Relaxed structures: La2O3

Biaxial strain was applied to La2O3 in the (0001) plane. Positive strain is tensile. The atoms and the rest of the lattice relaxed, so that the only stress is the imposed one.

La2O3 (P-3m1), -1.6% biaxial strain in the (0001) plane, relaxed in r2SCAN (VASP):
{"group": "P-3m1", "cell": {"a": 3.868, "c": 6.243}, "sites": [["La", "2d", "1/3", "2/3", 0.2464], ["O", "1a", 0, 0, 0], ["O", "2d", "1/3", "2/3", 0.6437]]}

La2O3 (P-3m1), -1.6% biaxial strain in the (0001) plane, relaxed in PBEsol (VASP):
{"group": "P-3m1", "cell": {"a": 3.842, "c": 6.16}, "sites": [["La", "2d", "1/3", "2/3", 0.2459], ["O", "1a", 0, 0, 0], ["O", "2d", "1/3", "2/3", 0.6432]]}

La2O3 (P-3m1), -0.8% biaxial strain in the (0001) plane, relaxed in r2SCAN (VASP):
{"group": "P-3m1", "cell": {"a": 3.9, "c": 6.182}, "sites": [["La", "2d", "1/3", "2/3", 0.2463], ["O", "1a", 0, 0, 0], ["O", "2d", "1/3", "2/3", 0.6449]]}

La2O3 (P-3m1), -0.8% biaxial strain in the (0001) plane, relaxed in PBEsol (VASP):
{"group": "P-3m1", "cell": {"a": 3.873, "c": 6.098}, "sites": [["La", "2d", "1/3", "2/3", 0.2456], ["O", "1a", 0, 0, 0], ["O", "2d", "1/3", "2/3", 0.6446]]}

La2O3 (P-3m1), +0.8% biaxial strain in the (0001) plane, relaxed in r2SCAN (VASP):
{"group": "P-3m1", "cell": {"a": 3.962, "c": 6.057}, "sites": [["La", "2d", "1/3", "2/3", 0.2458], ["O", "1a", 0, 0, 0], ["O", "2d", "1/3", "2/3", 0.6475]]}

La2O3 (P-3m1), +0.8% biaxial strain in the (0001) plane, relaxed in PBEsol (VASP):
{"group": "P-3m1", "cell": {"a": 3.936, "c": 5.973}, "sites": [["La", "2d", "1/3", "2/3", 0.2449], ["O", "1a", 0, 0, 0], ["O", "2d", "1/3", "2/3", 0.6476]]}

La2O3 (P-3m1), +1.6% biaxial strain in the (0001) plane, relaxed in r2SCAN (VASP):
{"group": "P-3m1", "cell": {"a": 3.994, "c": 5.994}, "sites": [["La", "2d", "1/3", "2/3", 0.2454], ["O", "1a", 0, 0, 0], ["O", "2d", "1/3", "2/3", 0.6488]]}

La2O3 (P-3m1), +1.6% biaxial strain in the (0001) plane, relaxed in PBEsol (VASP):
{"group": "P-3m1", "cell": {"a": 3.967, "c": 5.91}, "sites": [["La", "2d", "1/3", "2/3", 0.2444], ["O", "1a", 0, 0, 0], ["O", "2d", "1/3", "2/3", 0.6491]]}

La2O3 (P-3m1), +1.6% biaxial strain in the (0001) plane, other dimensions held, relaxed in r2SCAN (VASP):
{"group": "P-3m1", "cell": {"a": 3.994, "c": 6.12}, "sites": [["La", "2d", "1/3", "2/3", 0.2476], ["O", "1a", 0, 0, 0], ["O", "2d", "1/3", "2/3", 0.6466]]}

La2O3 (P-3m1), +1.6% biaxial strain in the (0001) plane, other dimensions held, relaxed in PBEsol (VASP):
{"group": "P-3m1", "cell": {"a": 3.967, "c": 6.036}, "sites": [["La", "2d", "1/3", "2/3", 0.2468], ["O", "1a", 0, 0, 0], ["O", "2d", "1/3", "2/3", 0.6468]]}
